Relaxed structures: YSc2In3N6

In YSc2In3N6, one N atom in 12 (next to 2 In and 4 Sc) was replaced by C, O or P. All runs used one cell of 24 atoms, in which the atoms and the lattice relaxed.

YSc2In3N6 (Pmmm), relaxed in r2SCAN:
{"group": "Pmmm", "cell": {"a": 3.273, "b": 4.689, "c": 9.842}, "sites": [["In", "1h", 0.5, 0.5, 0.5], ["In", "2t", 0.5, 0.5, 0.1719], ["N", "1d", 0.5, 0, 0.5], ["N", "1e", 0, 0.5, 0], ["N", "2r", 0, 0.5, 0.3355], ["N", "2s", 0.5, 0, 0.1789], ["Sc", "2q", 0, 0, 0.3379], ["Y", "1a", 0, 0, 0]]}

YSc2In3N6 (Pmmm), relaxed in PBEsol:
{"group": "Pmmm", "cell": {"a": 3.258, "b": 4.674, "c": 9.794}, "sites": [["In", "1h", 0.5, 0.5, 0.5], ["In", "2t", 0.5, 0.5, 0.1715], ["N", "1d", 0.5, 0, 0.5], ["N", "1e", 0, 0.5, 0], ["N", "2r", 0, 0.5, 0.3354], ["N", "2s", 0.5, 0, 0.179], ["Sc", "2q", 0, 0, 0.338], ["Y", "1a", 0, 0, 0]]}

YSc2In3N6 (Pmmm), relaxed in r2SCAN+D3(BJ):
{"group": "Pmmm", "cell": {"a": 3.262, "b": 4.671, "c": 9.808}, "sites": [["In", "1h", 0.5, 0.5, 0.5], ["In", "2t", 0.5, 0.5, 0.1718], ["N", "1d", 0.5, 0, 0.5], ["N", "1e", 0, 0.5, 0], ["N", "2r", 0, 0.5, 0.3355], ["N", "2s", 0.5, 0, 0.179], ["Sc", "2q", 0, 0, 0.338], ["Y", "1a", 0, 0, 0]]}

C substituting for N (next to 2 In and 4 Sc) in YSc2In3N6 (Pmmm), 1 in 12, relaxed in r2SCAN:
{"group": "Fmmm", "cell": {"a": 6.585, "b": 9.339, "c": 19.827}, "sites": [["C", "4b", 0, 0, 0.5], ["In", "8h", 0, 0.2468, 0.5], ["In", "16m", 0, 0.2491, 0.3356], ["N", "4a", 0, 0, 0], ["N", "8f", 0.25, 0.25, 0.25], ["N", "8i", 0, 0, 0.1614], ["N", "8i", 0, 0, 0.3384], ["N", "16j", 0.25, 0.25, 0.0837], ["Sc", "16n", 0.2483, 0, 0.0819], ["Y", "8d", 0.25, 0, 0.25]]}

C substituting for N (next to 2 In and 4 Sc) in YSc2In3N6 (Pmmm), 1 in 12, relaxed in PBEsol:
{"group": "Fmmm", "cell": {"a": 6.546, "b": 9.314, "c": 19.725}, "sites": [["C", "4b", 0, 0, 0.5], ["In", "8h", 0, 0.246, 0.5], ["In", "16m", 0, 0.2489, 0.3355], ["N", "4a", 0, 0, 0], ["N", "8f", 0.25, 0.25, 0.25], ["N", "8i", 0, 0, 0.1613], ["N", "8i", 0, 0, 0.3385], ["N", "16j", 0.25, 0.25, 0.0839], ["Sc", "16n", 0.2479, 0, 0.082], ["Y", "8d", 0.25, 0, 0.25]]}

C substituting for N (next to 2 In and 4 Sc) in YSc2In3N6 (Pmmm), 1 in 12, relaxed in r2SCAN+D3(BJ):
{"group": "Fmmm", "cell": {"a": 6.56, "b": 9.305, "c": 19.752}, "sites": [["C", "4b", 0, 0, 0.5], ["In", "8h", 0, 0.2468, 0.5], ["In", "16m", 0, 0.2491, 0.3356], ["N", "4a", 0, 0, 0], ["N", "8f", 0.25, 0.25, 0.25], ["N", "8i", 0, 0, 0.1614], ["N", "8i", 0, 0, 0.3384], ["N", "16j", 0.25, 0.25, 0.0837], ["Sc", "16n", 0.2483, 0, 0.0819], ["Y", "8d", 0.25, 0, 0.25]]}

O substituting for N (next to 2 In and 4 Sc) in YSc2In3N6 (Pmmm), 1 in 12, relaxed in r2SCAN:
{"group": "Fmmm", "cell": {"a": 6.55, "b": 9.436, "c": 19.698}, "sites": [["In", "8h", 0, 0.2416, 0], ["In", "16m", 0, 0.2491, 0.3356], ["N", "4a", 0, 0, 0], ["N", "8f", 0.25, 0.25, 0.25], ["N", "8i", 0, 0, 0.1595], ["N", "8i", 0, 0, 0.3406], ["N", "16j", 0.25, 0.25, 0.0808], ["O", "4b", 0, 0, 0.5], ["Sc", "16n", 0.2467, 0, 0.0827], ["Y", "8d", 0.25, 0, 0.25]]}

O substituting for N (next to 2 In and 4 Sc) in YSc2In3N6 (Pmmm), 1 in 12, relaxed in PBEsol:
{"group": "Fmmm", "cell": {"a": 6.518, "b": 9.4, "c": 19.599}, "sites": [["In", "8h", 0, 0.2414, 0], ["In", "16m", 0, 0.2492, 0.3354], ["N", "4a", 0, 0, 0], ["N", "8f", 0.25, 0.25, 0.25], ["N", "8i", 0, 0, 0.1594], ["N", "8i", 0, 0, 0.3406], ["N", "16j", 0.25, 0.25, 0.0808], ["O", "4b", 0, 0, 0.5], ["Sc", "16n", 0.2469, 0, 0.0826], ["Y", "8d", 0.25, 0, 0.25]]}

O substituting for N (next to 2 In and 4 Sc) in YSc2In3N6 (Pmmm), 1 in 12, relaxed in r2SCAN+D3(BJ):
{"group": "Fmmm", "cell": {"a": 6.525, "b": 9.393, "c": 19.619}, "sites": [["In", "8h", 0, 0.2417, 0], ["In", "16m", 0, 0.2492, 0.3356], ["N", "4a", 0, 0, 0], ["N", "8f", 0.25, 0.25, 0.25], ["N", "8i", 0, 0, 0.1595], ["N", "8i", 0, 0, 0.3407], ["N", "16j", 0.25, 0.25, 0.0808], ["O", "4b", 0, 0, 0.5], ["Sc", "16n", 0.2468, 0, 0.0826], ["Y", "8d", 0.25, 0, 0.25]]}

P substituting for N (next to 2 In and 4 Sc) in YSc2In3N6 (Pmmm), 1 in 12, relaxed in r2SCAN:
{"group": "Fmmm", "cell": {"a": 6.685, "b": 9.455, "c": 20.124}, "sites": [["In", "8h", 0, 0.2342, 0], ["In", "16m", 0, 0.2444, 0.3351], ["N", "4a", 0, 0, 0], ["N", "8f", 0.25, 0.25, 0.25], ["N", "8i", 0, 0, 0.1629], ["N", "8i", 0, 0, 0.3357], ["N", "16j", 0.25, 0.25, 0.086], ["P", "4b", 0, 0, 0.5], ["Sc", "16n", 0.2374, 0, 0.0886], ["Y", "8d", 0.25, 0, 0.25]]}

P substituting for N (next to 2 In and 4 Sc) in YSc2In3N6 (Pmmm), 1 in 12, relaxed in PBEsol:
{"group": "Fmmm", "cell": {"a": 6.651, "b": 9.43, "c": 20.011}, "sites": [["In", "8h", 0, 0.2339, 0], ["In", "16m", 0, 0.2442, 0.3349], ["N", "4a", 0, 0, 0], ["N", "8f", 0.25, 0.25, 0.25], ["N", "8i", 0, 0, 0.163], ["N", "8i", 0, 0, 0.3357], ["N", "16j", 0.25, 0.25, 0.0857], ["P", "4b", 0, 0, 0.5], ["Sc", "16n", 0.2369, 0, 0.0885], ["Y", "8d", 0.25, 0, 0.25]]}

P substituting for N (next to 2 In and 4 Sc) in YSc2In3N6 (Pmmm), 1 in 12, relaxed in r2SCAN+D3(BJ):
{"group": "Fmmm", "cell": {"a": 6.659, "b": 9.42, "c": 20.042}, "sites": [["In", "8h", 0, 0.2343, 0], ["In", "16m", 0, 0.2445, 0.335], ["N", "4a", 0, 0, 0], ["N", "8f", 0.25, 0.25, 0.25], ["N", "8i", 0, 0, 0.163], ["N", "8i", 0, 0, 0.3358], ["N", "16j", 0.25, 0.25, 0.0859], ["P", "4b", 0, 0, 0.5], ["Sc", "16n", 0.2374, 0, 0.0885], ["Y", "8d", 0.25, 0, 0.25]]}
